Relaxed structures: TeSe

Biaxial strain was applied to TeSe in the (0001) plane. Positive strain is tensile. The atoms and the rest of the lattice relaxed, so that the only stress is the imposed one.

TeSe (P3221), relaxed in LDA (Quantum ESPRESSO):
{"group": "P3_221", "cell": {"a": 4.098, "c": 11.058}, "sites": [["Se", "3b", 0, 0.7504, "5/6"], ["Te", "3a", 0, 0.7002, "1/3"]]}

TeSe (P3221), relaxed in r2SCAN+rVV10 (VASP):
{"group": "P3_221", "cell": {"a": 4.368, "c": 11.003}, "sites": [["Se", "3b", 0, 0.7803, "5/6"], ["Te", "3a", 0, 0.7263, "1/3"]]}

TeSe (P3221), -1.6% biaxial strain in the (0001) plane, relaxed in PBE+D3(BJ) (VASP):
{"group": "P3_221", "cell": {"a": 4.101, "c": 11.256}, "sites": [["Se", "3b", 0, 0.7554, "5/6"], ["Te", "3a", 0, 0.7041, "1/3"]]}

TeSe (P3221), -1.6% biaxial strain in the (0001) plane, relaxed in LDA (CP2K):
{"group": "P3_221", "cell": {"a": 4.082, "c": 11.169}, "sites": [["Se", "3b", 0, 0.7434, "5/6"], ["Te", "3a", 0, 0.7046, "1/3"]]}

TeSe (P3221), -0.8% biaxial strain in the (0001) plane, relaxed in PBE+D3(BJ) (VASP):
{"group": "P3_221", "cell": {"a": 4.134, "c": 11.192}, "sites": [["Se", "3b", 0, 0.7565, "5/6"], ["Te", "3a", 0, 0.7059, "1/3"]]}

TeSe (P3221), -0.8% biaxial strain in the (0001) plane, relaxed in LDA (CP2K):
{"group": "P3_221", "cell": {"a": 4.116, "c": 11.101}, "sites": [["Se", "3b", 0, 0.7447, "5/6"], ["Te", "3a", 0, 0.7061, "1/3"]]}

TeSe (P3221), +0.8% biaxial strain in the (0001) plane, relaxed in PBE+D3(BJ) (VASP):
{"group": "P3_221", "cell": {"a": 4.201, "c": 11.067}, "sites": [["Se", "3b", 0, 0.7591, "5/6"], ["Te", "3a", 0, 0.7092, "1/3"]]}

TeSe (P3221), +0.8% biaxial strain in the (0001) plane, relaxed in LDA (CP2K):
{"group": "P3_221", "cell": {"a": 4.182, "c": 10.969}, "sites": [["Se", "3b", 0, 0.7478, "5/6"], ["Te", "3a", 0, 0.7091, "1/3"]]}

TeSe (P3221), +1.6% biaxial strain in the (0001) plane, relaxed in PBE+D3(BJ) (VASP):
{"group": "P3_221", "cell": {"a": 4.234, "c": 11.005}, "sites": [["Se", "3b", 0, 0.7605, "5/6"], ["Te", "3a", 0, 0.7107, "1/3"]]}

TeSe (P3221), +1.6% biaxial strain in the (0001) plane, relaxed in LDA (Quantum ESPRESSO):
{"group": "P3_221", "cell": {"a": 4.164, "c": 10.924}, "sites": [["Se", "3b", 0, 0.7532, "5/6"], ["Te", "3a", 0, 0.7031, "1/3"]]}

TeSe (P3221), +1.6% biaxial strain in the (0001) plane, relaxed in r2SCAN+rVV10 (VASP):
{"group": "P3_221", "cell": {"a": 4.439, "c": 10.898}, "sites": [["Se", "3b", 0, 0.7826, "5/6"], ["Te", "3a", 0, 0.7303, "1/3"]]}

TeSe (P3221), +1.6% biaxial strain in the (0001) plane, other dimensions held, relaxed in PBE+D3(BJ) (VASP):
{"group": "P3_221", "cell": {"a": 4.234, "c": 11.13}, "sites": [["Se", "3b", 0, 0.763, "5/6"], ["Te", "3a", 0, 0.7132, "1/3"]]}

TeSe (P3221), +1.6% biaxial strain in the (0001) plane, other dimensions held, relaxed in LDA (CP2K):
{"group": "P3_221", "cell": {"a": 4.215, "c": 11.035}, "sites": [["Se", "3b", 0, 0.7521, "5/6"], ["Te", "3a", 0, 0.7128, "1/3"]]}
